Crystal record: TiMn2Sn (Ama2)

The starting structure is that of Mn3Sn (P6_3/mmc), with 1/3 of the Mn replaced by Ti in one ordered arrangement.

PBEsol: plane-wave DFT (GPAW), gave the structure
MACE-MPA-0: machine-learned potential, relaxed for itself

Computing times, on virtual CPUs of a shared server
Method | k-points | One run
PBEsol (GPAW) | 8×8×8 | 5.5 min on 8 CPUs
MACE-MPA-0 | n/a | under 1 s on 1 CPU
One run is the wall time to compute the 8-atom cell from scratch, at fixed geometry with those k-points, plus any analysis of its bands, orbitals and charges, which differs between methods.

The density of states is a broadened average over interpolated bands, and can be 20% or more from the value at the Fermi level itself. The formation energy's elemental references include antiferromagnetic fcc Mn. The spins were started parallel, and another order may lie lower.

Property | PBEsol | MACE-MPA-0
Formation energy (eV/atom) | −0.055 | −0.069
Spin moment per atom (μB) | 0.66 | n/a
Volume per atom (Å³) | 14.49 | 15.78
Bulk modulus (GPa) | n/a | 77
Density of states at E_F (states/eV per atom) | 0.87 | n/a

It has no band gap in PBEsol, and the states at the Fermi level are mainly Mn d.

At 0 K, MACE-MPA-0 finds no imaginary vibration in a supercell of 64 atoms.

The crystal is orthorhombic (Ama2). Its primitive cell in JSON:
{"lattice_angstrom": [[4.4243, 0.0, 0.0], [0.0, 4.9335, 2.6561], [0.0, -4.9335, 2.6561]], "species": ["Ti", "Ti", "Mn", "Mn", "Mn", "Mn", "Sn", "Sn"], "fractional": [[0.25, 0.8545, 0.7036], [0.75, 0.7036, 0.8545], [0.25, 0.838, 0.1591], [0.25, 0.2986, 0.1597], [0.75, 0.1591, 0.838], [0.75, 0.1597, 0.2986], [0.75, 0.6643, 0.3222], [0.25, 0.3222, 0.6643]]}